Crystal record: Li2Ga2SeTe3 (C2)

This crystal was built from Cu2Al2SeTe3 (C2) by replacing Cu by Li, then replacing Al by Ga.

GPAW relaxed the cell in PBEsol, with GPAW's PBE PAW data sets, plane waves to 450 eV, Gaussian smearing of 0.02 eV. A copy was also relaxed with the hybrid HSE06 (VASP), the machine-learned potential MACE-MPA-0+D3(BJ) and r2SCAN (GPAW).

Computing times, on virtual CPUs of a shared Intel Xeon server
Method | k-points | One run
PBEsol (GPAW) | 5×5×5 | 86 s on 2 CPUs
r2SCAN (GPAW) | 5×5×5 | 3.1 min on 2 CPUs
TASK (VASP) | 5×5×5 | not given
DD-PBE0 (VASP) | 3×3×3 | not given
HSE06 (VASP) | 3×3×3 | not given
MACE-MPA-0+D3(BJ) | n/a | under 1 s on 1 CPU
One run is the wall time to compute the 8-atom cell from scratch, at fixed geometry with those k-points, plus any analysis of its bands, orbitals and charges, which differs between methods. One run of DD-PBE0 (VASP) leaves out the run for its permittivity. Semilocal runs correct the energies, forces and stresses of HSE06 (VASP) for a coarse k-mesh, and a single run's time leaves them out.

Spin-orbit coupling is left out of the properties listed below, though the crystal holds Te. The HSE06 k-mesh is coarse, which can put its gap about 0.05 eV off.

Property | PBEsol | HSE06 | MACE-MPA-0+D3(BJ) | r2SCAN
Band gap (eV) | 1.76 | 2.63 | n/a | 2.23
Formation energy (eV/atom) | −0.653 | −0.820 | −0.674 | −0.820
Volume per atom (Å³) | 27.78 | 28.18 | 27.12 | 28.24
Bulk modulus (GPa) | 32 | n/a | 36 | 32
Harmonic-mean hole mass (m_e) | 0.34 | 0.39 | n/a | 0.40
Shear modulus (GPa) | 13 | n/a | 14 | 16

In PBEsol the gap is direct; the valence edge is mainly Te p; the conduction edge is mainly Ga s, Te s and Te p.

At 0 K, PBEsol finds no imaginary vibration at the zone centre.

The crystal is monoclinic (C2). Its primitive cell in extended XYZ format, in Å:
8
Lattice="6.4584 -3.1415 -0.1182 6.4584 3.1415 -0.1182 -2.7059 0 5.5272" pbc="T T T"
Ga 7.019 -0.144 1.962
Ga 3.192 -0.144 3.328
Li -0.831 0.032 4.651
Li 11.042 0.032 0.64
Se 5.105 -1.503 2.645
Te 6.458 1.348 -0.118
Te 7.665 1.458 3.929
Te 2.546 1.458 1.361

Li has 1 Se at 2.53 and 3 Te at 2.73 to 2.76 Å; Ga has 1 Se at 2.44 and 3 Te at 2.61 to 2.62 Å.